Relaxed structures: VPtSe4

In VPtSe4, every Pt atom was replaced by Sn or Ir. Each began in the structure of VPtSe4, and the atoms and the lattice relaxed within its symmetry.

VPtSe4 (C2/m), spin-polarized, unstable to distortion according to a learned potential, relaxed in rev-vdW-DF2 (VASP):
{"group": "C2/m", "cell": {"a": 12.675, "b": 3.58, "c": 6.33, "beta": 119.83}, "sites": [["Pt", "2d", 0, 0.5, 0.5], ["Se", "4i", 0.1293, 0, 0.8], ["Se", "4i", 0.1296, 0.5, 0.2951], ["V", "2a", 0, 0, 0]]}

VSnSe4 (C2/m), spin-polarized, relaxed in rev-vdW-DF2 (VASP):
{"group": "C2/m", "cell": {"a": 13.093, "b": 3.579, "c": 6.736, "beta": 118.91}, "sites": [["Se", "4i", 0.1287, 0.5, 0.2733], ["Se", "4i", 0.1342, 0, 0.836], ["Sn", "2d", 0, 0.5, 0.5], ["V", "2a", 0, 0, 0]]}

VSnSe4 (C2/m), held on the lattice of VPtSe4, spin-polarized, relaxed in rev-vdW-DF2 (VASP):
{"group": "C2/m", "cell": {"a": 12.677, "b": 3.58, "c": 6.331, "beta": 119.84}, "sites": [["Se", "4i", 0.1361, 0.5, 0.2839], ["Se", "4i", 0.1413, 0, 0.8405], ["Sn", "2d", 0, 0.5, 0.5], ["V", "2a", 0, 0, 0]]}
